Tetragonal PbGe2SeTe2 from first principles

This crystal was modelled from SnGe2SeTe2 (I4/mmm; itself made from GeTe by substitution) by replacing Sn by Pb.

Structure relaxed by r2SCAN in our DFT code. Also run on that structure: the hybrid HSE06 (our DFT code). Relaxed separately: PBEsol (our DFT code) and the machine-learned potential PET-OMat-S.

Computing times, on virtual CPUs of a shared AMD EPYC server
Method | k-points | One run
r2SCAN (our DFT code) | 9×9×9 | 77 s on 1 CPU
r2SCAN (VASP) | 9×9×9 | not given
PBEsol (our DFT code) | 9×9×9 | 40 s on 1 CPU
r2SCAN+rVV10 (our DFT code) | 9×9×9 | 41 s on 1 CPU
B3LYP (VASP) | 5×5×5 | not given
HSE06 (our DFT code) | 5×5×5 | 55 s on 2 CPUs
PET-OMat-S | n/a | under 1 s on 1 CPU
One run is the wall time to compute the 6-atom cell from scratch, at fixed geometry with those k-points, plus any analysis of its bands, orbitals and charges, which differs between methods.

A machine-learned potential finds that this structure, once disturbed, distorts and gains at least 30 meV per atom. Spin-orbit coupling is left out of the properties listed below, though the crystal holds Pb and Te.

The crystal is tetragonal (I4/mmm). Its primitive cell in POSCAR format:
PbGe2SeTe2
1.0
0 -4.2768 0
-4.2768 0 0
2.1384 -2.1384 -9.1035
Ge Se Pb Te
2 1 1 2
Direct
0.6647 0.3353 0.6705
0.3353 0.6647 0.3295
0.5 0.5 0
0 0 0
0.8248 0.1752 0.3503
0.1752 0.8248 0.6497

Ge has 1 Se at 3.00 and 5 Te at 2.92 to 3.03 Å.

The polar vibrations of monochalcogenides of Ge, Sn or Pb are sensitive to the pseudopotential, the basis and, with a narrow gap or none, the k-mesh. Under one functional, two programs can differ on them by tens of cm⁻¹, and even on whether the cell is stable, so a difference between methods needn't come from the functional. At 0 K, PBEsol finds it unstable, with imaginary vibration at the zone centre (down to 70i cm⁻¹).

Band gap (eV): r2SCAN gives 0.49, HSE06 gives 0.80, PBEsol gives 0.17
Formation energy (eV/atom): r2SCAN gives −0.194, PBEsol gives −0.214, PET-OMat-S gives −0.214
Volume per atom (Å³): r2SCAN gives 27.75, PBEsol gives 26.71, PET-OMat-S gives 28.26
Bulk modulus (GPa): PBEsol gives 54
Harmonic-mean electron mass (m_e): r2SCAN gives 0.073
Harmonic-mean hole mass (m_e): r2SCAN gives 0.07

In r2SCAN the gap is indirect; the valence edge is mainly Te p, Se p and Ge s; the conduction edge is mainly Ge p. The hybrid B3LYP in the program VASP disagrees on the band gap, giving 1.22 eV.